Relaxed structures: ScFeAl2

In ScFeAl2, the spins of the Fe atoms were started parallel, alternating in sign from one plane of Fe to the next, or absent. Indices refer to the conventional cell of the ordered crystal (Cmcm). The atoms, the lattice and the sizes of the moments relaxed in each state.

ScFeAl2 (Cmcm), spins alternating (001) planes, relaxed in PBEsol (VASP):
{"group": "Cmcm", "cell": {"a": 3.812, "b": 9.354, "c": 7.019}, "sites": [["Al", "8f", 0, 0.149, 0.5543], ["Fe", "4c", 0, 0.2805, 0.25], ["Sc", "4c", 0, 0.4329, 0.75]]}

ScFeAl2 (Cmcm), spins alternating (100) planes, relaxed in PBEsol (VASP):
{"group": "Cmcm", "cell": {"a": 3.877, "b": 9.305, "c": 6.939}, "sites": [["Al", "8f", 0, 0.3509, 0.5551], ["Fe", "4c", 0, 0.217, 0.25], ["Sc", "4c", 0, 0.0668, 0.75]]}

ScFeAl2 (Cmcm), no spin, relaxed in PBEsol (VASP):
{"group": "Cmcm", "cell": {"a": 3.81, "b": 9.355, "c": 7.022}, "sites": [["Al", "8f", 0, 0.3511, 0.5542], ["Fe", "4c", 0, 0.2194, 0.25], ["Sc", "4c", 0, 0.0671, 0.75]]}
